Relaxed structures: ZrGeO4

The outermost plane of O on both faces of a (001) film of ZrGeO4 was replaced by S or Se. The film has 24 atoms in its cell. They relaxed, at the in-plane lattice that an earlier step gave it.

A (001) film of ZrGeO4, about 11 Å thick, relaxed in PBE (GPAW):
24
Lattice="4.9131 0 0 0 4.9131 0 0 0 22.7677" pbc="T T F"
O 3.655 1.38 6.471
O 1.258 3.533 6.471
Ge 0 2.457 7.206
Zr 2.457 0 7.446
O 0.916 1.203 8.166
O 3.997 3.71 8.166
O 3.326 1.103 9.212
O 1.587 3.81 9.212
Zr 0 0 10.047
Ge 2.457 2.457 10.03
O 1.127 1.592 10.897
O 3.786 3.321 10.897
O 3.786 0.865 11.871
O 1.127 4.049 11.871
Ge 2.457 0 12.738
Zr 0 2.457 12.721
O 1.587 1.354 13.555
O 3.326 3.559 13.555
O 3.997 1.253 14.602
O 0.916 3.66 14.602
Zr 2.457 2.457 15.322
Ge 0 0 15.562
O 1.258 1.076 16.296
O 3.655 3.837 16.296

A (001) film of ZrGeO4, about 11 Å thick, with S for the outermost O, relaxed in PBE (GPAW):
24
Lattice="4.9131 0 0 0 4.9131 0 0 0 22.8236" pbc="T T F"
S 3.616 1.272 5.804
S 1.297 3.641 5.804
Ge 0 2.457 7.127
Zr 2.457 0 7.573
O 0.881 1.223 8.212
O 4.033 3.69 8.212
O 3.337 1.139 9.231
O 1.576 3.774 9.231
Zr 0 0 10.057
Ge 2.457 2.457 10.09
O 1.139 1.57 10.947
O 3.775 3.343 10.947
O 3.775 0.887 11.876
O 1.139 4.027 11.876
Ge 2.457 0 12.733
Zr 0 2.457 12.767
O 1.576 1.318 13.592
O 3.337 3.595 13.592
O 4.033 1.233 14.611
O 0.881 3.68 14.611
Zr 2.457 2.457 15.25
Ge 0 0 15.697
S 1.297 1.184 17.02
S 3.616 3.729 17.02

A (001) film of ZrGeO4, about 11 Å thick, with Se for the outermost O, relaxed in PBE (GPAW):
24
Lattice="4.9131 0 0 0 4.9131 0 0 0 22.8236" pbc="T T F"
Se 3.594 1.213 5.629
Se 1.319 3.7 5.629
Ge 0 2.457 7.108
Zr 2.457 0 7.599
O 0.868 1.222 8.213
O 4.045 3.691 8.213
O 3.34 1.15 9.229
O 1.573 3.763 9.229
Zr 0 0 10.051
Ge 2.457 2.457 10.102
O 1.141 1.563 10.953
O 3.772 3.35 10.953
O 3.772 0.894 11.87
O 1.141 4.019 11.87
Ge 2.457 0 12.721
Zr 0 2.457 12.773
O 1.573 1.307 13.594
O 3.34 3.607 13.594
O 4.045 1.235 14.61
O 0.868 3.679 14.61
Zr 2.457 2.457 15.224
Ge 0 0 15.715
Se 1.319 1.243 17.195
Se 3.594 3.67 17.195
